Relaxed structures: MgH2O2

Sheets with different numbers of (0001) layers were taken from layered MgH2O2, stacked as in the bulk. Each sheet stands free in vacuum, and its atoms and in-plane lattice relaxed.

A sheet of MgH2O2 (P-3m1), 1 layer, relaxed in PBE+D3(BJ) (Quantum ESPRESSO):
5
Lattice="3.1626 0 0 -1.5813 2.7389 0 0 0 17.0247" pbc="T T F"
H 1.581 0.913 6.502
O 1.581 0.913 7.475
Mg 0 0 8.512
O 0 1.826 9.55
H 0 1.826 10.523

A sheet of MgH2O2 (P-3m1), 2 layers, relaxed in PBE+D3(BJ) (Quantum ESPRESSO):
10
Lattice="3.1616 0 0 -1.5808 2.738 0 0 0 21.6149" pbc="T T F"
H 1.581 0.913 6.484
O 1.581 0.913 7.457
Mg 0 0 8.493
O 0 1.825 9.536
H 0 1.825 10.515
H 1.581 0.913 11.099
O 1.581 0.913 12.079
Mg 0 0 13.122
O 0 1.825 14.158
H 0 1.825 15.131

A sheet of MgH2O2 (P-3m1), 3 layers, relaxed in PBE+D3(BJ) (Quantum ESPRESSO):
15
Lattice="3.1606 0 0 -1.5803 2.7372 0 0 0 26.2051" pbc="T T F"
H 1.58 0.912 6.482
O 1.58 0.912 7.455
Mg 0 0 8.491
O 0 1.825 9.534
H 0 1.825 10.513
H 1.58 0.912 11.082
O 1.58 0.912 12.061
Mg 0 0 13.103
O 0 1.825 14.144
H 0 1.825 15.123
H 1.58 0.912 15.692
O 1.58 0.912 16.671
Mg 0 0 17.714
O 0 1.825 18.75
H 0 1.825 19.723

A sheet of MgH2O2 (P-3m1), 5 layers, relaxed in PBE+D3(BJ) (Quantum ESPRESSO):
25
Lattice="3.1614 0 0 -1.5807 2.7379 0 0 0 35.3855" pbc="T T F"
H 1.581 0.913 6.49
O 1.581 0.913 7.463
Mg 0 0 8.499
O 0 1.825 9.541
H 0 1.825 10.52
H 1.581 0.913 11.08
O 1.581 0.913 12.06
Mg 0 0 13.1
O 0 1.825 14.14
H 0 1.825 15.119
H 1.581 0.913 15.673
O 1.581 0.913 16.653
Mg 0 0 17.693
O 0 1.825 18.733
H 0 1.825 19.712
H 1.581 0.913 20.266
O 1.581 0.913 21.245
Mg 0 0 22.286
O 0 1.825 23.326
H 0 1.825 24.305
H 1.581 0.913 24.865
O 1.581 0.913 25.844
Mg 0 0 26.887
O 0 1.825 27.922
H 0 1.825 28.896
